Sn5HgSe6 (C2/m)

Sn5HgSe6 was derived from Sn5GeSe6 (C2/m) by replacing Ge by Hg.

We optimised the atoms and lattice with plane-wave r2SCAN in our DFT code, keeping the symmetry. We then ran the hybrid HSE06 (our DFT code) on the result. For comparison we relaxed it with PBEsol (our DFT code) and the machine-learned potential PET-MAD-S 1.6.

Computing times, on virtual CPUs of a shared AMD EPYC server
Method | k-points | One run
r2SCAN (our DFT code) | 6×6×5 | 84 s on 2 CPUs
r2SCAN (VASP) | 6×6×5 | not given
PBEsol (our DFT code) | 6×6×5 | 89 s on 1 CPU
SCAN (VASP) | 6×6×5 | not given
SCAN+rVV10 (VASP) | 6×6×5 | not given
HSE06 (our DFT code) | 6×6×5 | 70 s on 16 CPUs
PET-MAD-S 1.6 | n/a | under 1 s on 1 CPU
One run is the wall time to compute the 12-atom cell from scratch, at fixed geometry with those k-points, plus any analysis of its bands, orbitals and charges, which differs between methods.

HSE06 tends to make a metal's bands too wide and its moments too large, so a GGA is often nearer to measurement. The density of states is a broadened average over interpolated bands, and can be 20% or more from the value at the Fermi level itself.

data_Sn5HgSe6
_symmetry_space_group_name_H-M 'C2/m'
_symmetry_Int_Tables_number 12
_cell_length_a 7.303
_cell_length_b 12.676
_cell_length_c 7.305
_cell_angle_alpha 90
_cell_angle_beta 109.24
_cell_angle_gamma 90
loop_
_atom_site_label
_atom_site_fract_x
_atom_site_fract_y
_atom_site_fract_z
Hg1 0 0.5 0.5
Se1 0.2474 0 0.7461
Se2 0.2469 0.1673 0.2464
Sn1 0 0 0
Sn2 0 0.331 0
Sn3 0 0.1654 0.5

Property | Method and value
Formation energy (eV/atom) | r2SCAN gives −0.358, PBEsol gives −0.384, PET-MAD-S 1.6 gives −0.370
Volume per atom (Å³) | r2SCAN gives 26.60, PBEsol gives 25.70, PET-MAD-S 1.6 gives 26.65
Bulk modulus (GPa) | PBEsol gives 57
Density of states within 0.4 eV of E_F (states/eV per atom) | r2SCAN gives 0.26, HSE06 gives 0.18, PBEsol gives 0.29
Shear modulus (GPa) | PBEsol gives 18
Debye temperature from elasticity (K) | PBEsol gives 185
Highest phonon at Γ (cm⁻¹) | PBEsol gives 139, PET-MAD-S 1.6 gives 136

It has no band gap in r2SCAN. It has none in HSE06 either.

At 0 K, PBEsol finds no imaginary vibration at the zone centre, though PET-MAD-S 1.6 finds almost no stiffness against one strain.